VPt4S3Se7 (P3m1)

This crystal was modelled from SnPt4S3Se7 (P3m1; itself made from PtSe2 by substitution) by replacing Sn by V.

We optimised the atoms and lattice with plane-wave r2SCAN+D3(BJ) in VASP, keeping the symmetry. We then ran LDA (GPAW) on the result. For comparison we relaxed it with rev-vdW-DF2 (VASP).

Computing times, on virtual CPUs of a shared Intel Xeon server
Method | k-points | One run
r2SCAN+D3(BJ) (VASP) | 10×10×1 | not given
r2SCAN+D3(BJ) (GPAW) | 10×10×1 | 25 min on 8 CPUs
rev-vdW-DF2 (VASP) | 10×10×1 | not given
LDA (GPAW) | 10×10×1 | 3.1 min on 6 CPUs
r2SCAN (VASP) | 10×10×1 | not given
v2-sregTM (VASP) | 10×10×1 | not given
M06-SX (VASP) | 6×6×1 | not given
One run is the wall time to compute the 15-atom cell from scratch, at fixed geometry with those k-points, plus any analysis of its bands, orbitals and charges, which differs between methods.

r2SCAN+D3(BJ) tends to overstate a metal's moments. The formation energy's elemental references include the S8 molecule. The density of states is a broadened average over interpolated bands, and can be 20% or more from the value at the Fermi level itself. The spins were started parallel, and another order may lie lower.

The crystal is trigonal (P3m1). Its primitive cell in POSCAR format:
VPt4S3Se7
1.0
-1.8159 3.1452 0
-1.8159 -3.1452 0
0 0 26.5517
S Se V Pt
3 7 1 4
Direct
0.3333 0.6667 0.0489
0.3333 0.6667 0.2431
0.3333 0.6667 0.854
0.6667 0.3333 0.1479
0.6667 0.3333 0.3412
0.6667 0.3333 0.549
0.3333 0.6667 0.4484
0.6667 0.3333 0.7585
0.3333 0.6667 0.6508
0.6667 0.3333 0.9535
0 0 0.3946
0 0 0.0036
0 0 0.1979
0 0 0.5998
0 0 0.8087

Method | Formation energy (eV/atom) | Spin moment per atom (μB) | Volume per atom (Å³) | Density of states within 0.4 eV of E_F (states/eV per atom)
r2SCAN+D3(BJ) | −0.521 | 0.08 | 20.22 | 0.24
rev-vdW-DF2 | −0.444 | 0.08 | 19.98 | 0.34
LDA | n/a | 0.08 | n/a | 0.33

It has no band gap in r2SCAN+D3(BJ), and the states at the Fermi level are mainly V d. The hybrid HSE06+D3(BJ) in the program VASP has no result, as it failed a test of convergence.